Crystal record: TiMn2Ir5B2 (P4/mbm)

The starting structure is that of Mg2VIr5B2 (P4/mbm), with Mg replaced by Mn, and V replaced by Ti.

Method
VASP relaxed the atoms and the lattice in PBE, with PBE PAW potentials (B, Ti_pv, Mn_pv, Ir), a 520 eV cutoff, Gaussian smearing of 0.1 eV and 3×3×9 k-points along the computed cell's own vectors. The spins are collinear and spin–orbit coupling is left out, so no moment has an orbital part. An atom's moment is the part within a sphere round it, so the atoms' moments needn't add up to the cell's. In a test, such moments on V to Ni lay typically 0.2 to 0.4 μB from measured ordered moments. In a test, a search of spin orders like the one below ended with antiparallel spins for three in four known antiferromagnets, and with parallel ones for seven in eight ferromagnets.

Computing times, on virtual CPUs of a shared server
Method | k-points | Work | Runs | Total CPU time
PBE (VASP) | 3×3×9 | 1 cell of 20 atoms, relaxed | 6 | 4.1 h
A total includes any relaxation, mostly from another method's geometry, and further runs for band edges, spin states, other properties or references, whose cells and meshes can differ.

The PBE formation energy is against the pure elements, each relaxed by the same method, and has no fitted corrections. In a test on known compounds, such values lay typically 0.05 eV per atom from measured enthalpies, and over 0.18 in one case of ten. It doesn't show whether the crystal is stable against other compounds.

Structure
The crystal is tetragonal (P4/mbm). Its 20-atom cell in POSCAR format:
TiMn2Ir5B2
1.0
9.4513 0 0
0 9.4513 0
0 0 2.9611
B Ti Mn Ir
4 2 4 10
Direct
0.624 0.124 0
0.376 0.876 0
0.124 0.376 0
0.876 0.624 0
0.5 0.5 0
0 0 0
0.8218 0.3218 0
0.1782 0.6782 0
0.3218 0.1782 0
0.6782 0.8218 0
0.5 0 0.5
0 0.5 0.5
0.7159 0.5706 0.5
0.2841 0.4294 0.5
0.2159 0.9294 0.5
0.7841 0.0706 0.5
0.4294 0.7159 0.5
0.5706 0.2841 0.5
0.0706 0.2159 0.5
0.9294 0.7841 0.5

Spin moments in μB, in the same order of atoms:
PBE: 0.00 0.00 0.00 0.00 0.00 0.00 3.92 3.92 −3.92 −3.92 −0.18 0.18 0.00 0.00 0.00 0.00 0.00 0.00 0.00 0.00

Results
Net spin moment of the 20-atom cell: PBE gives 0.00 μB
Formation energy: PBE gives −0.358 eV/atom
Volume: PBE gives 13.23 Å³ per atom

In PBE the state given has antiparallel spins that cancel, and no gap or one of under 0.1 eV. Its spins started with sizes of 4 μB on Mn. The crystal was first relaxed from a start with parallel spins, and two other patterns of signs were then tried at that geometry. The lower lay 20 meV per atom of Mn below the first state, so it was relaxed in its turn and is the one given. The first had parallel spins, with a net moment of 18.01 μB for this cell. An order that wasn't tried may lie lower. The relaxation kept the symmetry of the atoms and their starting spins. Any distortions of under 0.02 Å were then averaged out.